Relaxed structures: Sc3AgIn2

In Sc3AgIn2, one Ag atom in 6 was replaced by Zn, Cd or Au. All runs used one cell of 36 atoms, in which the atoms and the lattice relaxed.

Sc3AgIn2 (P-3m1), relaxed in HSE06:
{"group": "P-3m1", "cell": {"a": 4.973, "c": 12.189}, "sites": [["Ag", "2d", "1/3", "2/3", 0.1725], ["In", "1a", 0, 0, 0], ["In", "1b", 0, 0, 0.5], ["In", "2d", "1/3", "2/3", 0.6737], ["Sc", "2c", 0, 0, 0.2462], ["Sc", "2d", "1/3", "2/3", 0.4142], ["Sc", "2d", "1/3", "2/3", 0.9188]]}

Sc3AgIn2 (P-3m1), relaxed in HSE12s:
{"group": "P-3m1", "cell": {"a": 4.982, "c": 12.21}, "sites": [["Ag", "2d", "1/3", "2/3", 0.8282], ["In", "1a", 0, 0, 0], ["In", "1b", 0, 0, 0.5], ["In", "2d", "1/3", "2/3", 0.3264], ["Sc", "2c", 0, 0, 0.2463], ["Sc", "2d", "1/3", "2/3", 0.0812], ["Sc", "2d", "1/3", "2/3", 0.5858]]}

Zn substituting for Ag in Sc3AgIn2 (P-3m1), 1 in 6, relaxed in r2SCAN:
{"group": "P31m", "cell": {"a": 8.586, "c": 12.151}, "sites": [["Ag", "2b", "1/3", "2/3", 0.8274], ["Ag", "3c", 0, 0.3336, 0.1697], ["In", "1a", 0, 0, 0.3282], ["In", "2b", "1/3", "2/3", 0.3263], ["In", "3c", 0, 0.3378, 0.6725], ["In", "3c", 0, 0.6654, 0.0003], ["In", "3c", 0, 0.6679, 0.5007], ["Sc", "1a", 0, 0, 0.0806], ["Sc", "1a", 0, 0, 0.5903], ["Sc", "2b", "1/3", "2/3", 0.0807], ["Sc", "2b", "1/3", "2/3", 0.5853], ["Sc", "3c", 0, 0.3314, 0.9177], ["Sc", "3c", 0, 0.3339, 0.4137], ["Sc", "3c", 0, 0.6671, 0.2463], ["Sc", "3c", 0, 0.6709, 0.755], ["Zn", "1a", 0, 0, 0.8337]]}

Zn substituting for Ag in Sc3AgIn2 (P-3m1), 1 in 6, relaxed in PBEsol:
{"group": "P31m", "cell": {"a": 8.498, "c": 12.027}, "sites": [["Ag", "2b", "1/3", "2/3", 0.8286], ["Ag", "3c", 0, 0.333, 0.1687], ["In", "1a", 0, 0, 0.3287], ["In", "2b", "1/3", "2/3", 0.3273], ["In", "3c", 0, 0.3374, 0.6719], ["In", "3c", 0, 0.6656, 0.0002], ["In", "3c", 0, 0.6679, 0.5006], ["Sc", "1a", 0, 0, 0.0808], ["Sc", "1a", 0, 0, 0.5905], ["Sc", "2b", "1/3", "2/3", 0.0811], ["Sc", "2b", "1/3", "2/3", 0.5858], ["Sc", "3c", 0, 0.3314, 0.9174], ["Sc", "3c", 0, 0.3338, 0.4135], ["Sc", "3c", 0, 0.6669, 0.2463], ["Sc", "3c", 0, 0.6708, 0.7549], ["Zn", "1a", 0, 0, 0.8342]]}

Zn substituting for Ag in Sc3AgIn2 (P-3m1), 1 in 6, relaxed in HSE06:
{"group": "P31m", "cell": {"a": 8.602, "c": 12.173}, "sites": [["Ag", "2b", "1/3", "2/3", 0.8258], ["Ag", "3c", 0, 0.3342, 0.1713], ["In", "1a", 0, 0, 0.3283], ["In", "2b", "1/3", "2/3", 0.3257], ["In", "3c", 0, 0.3375, 0.673], ["In", "3c", 0, 0.6661, 0], ["In", "3c", 0, 0.668, 0.5006], ["Sc", "1a", 0, 0, 0.0814], ["Sc", "1a", 0, 0, 0.5896], ["Sc", "2b", "1/3", "2/3", 0.0806], ["Sc", "2b", "1/3", "2/3", 0.5847], ["Sc", "3c", 0, 0.3323, 0.9179], ["Sc", "3c", 0, 0.3341, 0.4142], ["Sc", "3c", 0, 0.6672, 0.2465], ["Sc", "3c", 0, 0.6702, 0.7544], ["Zn", "1a", 0, 0, 0.8333]]}

Cd substituting for Ag in Sc3AgIn2 (P-3m1), 1 in 6, relaxed in r2SCAN:
{"group": "P31m", "cell": {"a": 8.609, "c": 12.182}, "sites": [["Ag", "2b", "1/3", "2/3", 0.8283], ["Ag", "3c", 0, 0.3341, 0.1714], ["Cd", "1a", 0, 0, 0.8324], ["In", "1a", 0, 0, 0.3276], ["In", "2b", "1/3", "2/3", 0.3267], ["In", "3c", 0, 0.3319, 0.673], ["In", "3c", 0, 0.6662, 0.4998], ["In", "3c", 0, 0.6693, 0.9997], ["Sc", "1a", 0, 0, 0.0852], ["Sc", "1a", 0, 0, 0.5831], ["Sc", "2b", "1/3", "2/3", 0.0812], ["Sc", "2b", "1/3", "2/3", 0.5858], ["Sc", "3c", 0, 0.3334, 0.4139], ["Sc", "3c", 0, 0.3381, 0.9197], ["Sc", "3c", 0, 0.6627, 0.7527], ["Sc", "3c", 0, 0.6666, 0.2458]]}

Cd substituting for Ag in Sc3AgIn2 (P-3m1), 1 in 6, relaxed in PBEsol:
{"group": "P31m", "cell": {"a": 8.521, "c": 12.057}, "sites": [["Ag", "2b", "1/3", "2/3", 0.8296], ["Ag", "3c", 0, 0.3333, 0.1704], ["Cd", "1a", 0, 0, 0.8327], ["In", "1a", 0, 0, 0.328], ["In", "2b", "1/3", "2/3", 0.3277], ["In", "3c", 0, 0.3316, 0.6723], ["In", "3c", 0, 0.666, 0.4997], ["In", "3c", 0, 0.6694, 0.9996], ["Sc", "1a", 0, 0, 0.0852], ["Sc", "1a", 0, 0, 0.5832], ["Sc", "2b", "1/3", "2/3", 0.0816], ["Sc", "2b", "1/3", "2/3", 0.5863], ["Sc", "3c", 0, 0.3332, 0.4136], ["Sc", "3c", 0, 0.3381, 0.9193], ["Sc", "3c", 0, 0.6626, 0.7527], ["Sc", "3c", 0, 0.6664, 0.2458]]}

Cd substituting for Ag in Sc3AgIn2 (P-3m1), 1 in 6, relaxed in HSE06:
{"group": "P31m", "cell": {"a": 8.624, "c": 12.202}, "sites": [["Ag", "2b", "1/3", "2/3", 0.8269], ["Ag", "3c", 0, 0.3348, 0.1726], ["Cd", "1a", 0, 0, 0.8318], ["In", "1a", 0, 0, 0.3276], ["In", "2b", "1/3", "2/3", 0.3261], ["In", "3c", 0, 0.3323, 0.6733], ["In", "3c", 0, 0.6662, 0.4998], ["In", "3c", 0, 0.6689, 0.9997], ["Sc", "1a", 0, 0, 0.0852], ["Sc", "1a", 0, 0, 0.5828], ["Sc", "2b", "1/3", "2/3", 0.0812], ["Sc", "2b", "1/3", "2/3", 0.5853], ["Sc", "3c", 0, 0.3336, 0.4143], ["Sc", "3c", 0, 0.3379, 0.9198], ["Sc", "3c", 0, 0.6628, 0.7524], ["Sc", "3c", 0, 0.6669, 0.2461]]}

Au substituting for Ag in Sc3AgIn2 (P-3m1), 1 in 6, relaxed in r2SCAN:
{"group": "P31m", "cell": {"a": 8.591, "c": 12.166}, "sites": [["Ag", "2b", "1/3", "2/3", 0.8329], ["Ag", "3c", 0, 0.3339, 0.1696], ["Au", "1a", 0, 0, 0.8129], ["In", "1a", 0, 0, 0.3232], ["In", "2b", "1/3", "2/3", 0.3285], ["In", "3c", 0, 0.337, 0.6717], ["In", "3c", 0, 0.6582, 0.0027], ["In", "3c", 0, 0.664, 0.501], ["Sc", "1a", 0, 0, 0.0755], ["Sc", "1a", 0, 0, 0.583], ["Sc", "2b", "1/3", "2/3", 0.0832], ["Sc", "2b", "1/3", "2/3", 0.588], ["Sc", "3c", 0, 0.3253, 0.9175], ["Sc", "3c", 0, 0.3314, 0.4136], ["Sc", "3c", 0, 0.6664, 0.2474], ["Sc", "3c", 0, 0.6699, 0.7566]]}

Au substituting for Ag in Sc3AgIn2 (P-3m1), 1 in 6, relaxed in PBEsol:
{"group": "P31m", "cell": {"a": 8.505, "c": 12.037}, "sites": [["Ag", "2b", "1/3", "2/3", 0.8323], ["Ag", "3c", 0, 0.3361, 0.1684], ["Au", "1a", 0, 0, 0.821], ["In", "1a", 0, 0, 0.3264], ["In", "2b", "1/3", "2/3", 0.3281], ["In", "3c", 0, 0.3377, 0.6711], ["In", "3c", 0, 0.6592, 0.0023], ["In", "3c", 0, 0.6655, 0.5007], ["Sc", "1a", 0, 0, 0.0777], ["Sc", "1a", 0, 0, 0.586], ["Sc", "2b", "1/3", "2/3", 0.0826], ["Sc", "2b", "1/3", "2/3", 0.5873], ["Sc", "3c", 0, 0.3269, 0.9173], ["Sc", "3c", 0, 0.3326, 0.4132], ["Sc", "3c", 0, 0.6675, 0.2471], ["Sc", "3c", 0, 0.6698, 0.756]]}

Au substituting for Ag in Sc3AgIn2 (P-3m1), 1 in 6, relaxed in HSE06:
{"group": "P31m", "cell": {"a": 8.605, "c": 12.188}, "sites": [["Ag", "2b", "1/3", "2/3", 0.8316], ["Ag", "3c", 0, 0.3334, 0.1711], ["Au", "1a", 0, 0, 0.8109], ["In", "1a", 0, 0, 0.3222], ["In", "2b", "1/3", "2/3", 0.3281], ["In", "3c", 0, 0.3362, 0.6722], ["In", "3c", 0, 0.6586, 0.0027], ["In", "3c", 0, 0.6635, 0.501], ["Sc", "1a", 0, 0, 0.0753], ["Sc", "1a", 0, 0, 0.5819], ["Sc", "2b", "1/3", "2/3", 0.0832], ["Sc", "2b", "1/3", "2/3", 0.5878], ["Sc", "3c", 0, 0.3254, 0.9175], ["Sc", "3c", 0, 0.3311, 0.414], ["Sc", "3c", 0, 0.6661, 0.2477], ["Sc", "3c", 0, 0.6699, 0.7564]]}

Au substituting for Ag in Sc3AgIn2 (P-3m1), 1 in 6, relaxed in HSE12s:
{"group": "P31m", "cell": {"a": 8.621, "c": 12.207}, "sites": [["Ag", "2b", "1/3", "2/3", 0.832], ["Ag", "3c", 0, 0.3328, 0.1705], ["Au", "1a", 0, 0, 0.8119], ["In", "1a", 0, 0, 0.3223], ["In", "2b", "1/3", "2/3", 0.3282], ["In", "3c", 0, 0.3365, 0.6723], ["In", "3c", 0, 0.6588, 0.0026], ["In", "3c", 0, 0.6636, 0.501], ["Sc", "1a", 0, 0, 0.075], ["Sc", "1a", 0, 0, 0.5823], ["Sc", "2b", "1/3", "2/3", 0.0832], ["Sc", "2b", "1/3", "2/3", 0.5878], ["Sc", "3c", 0, 0.3255, 0.9175], ["Sc", "3c", 0, 0.3311, 0.414], ["Sc", "3c", 0, 0.666, 0.2478], ["Sc", "3c", 0, 0.6701, 0.7563]]}
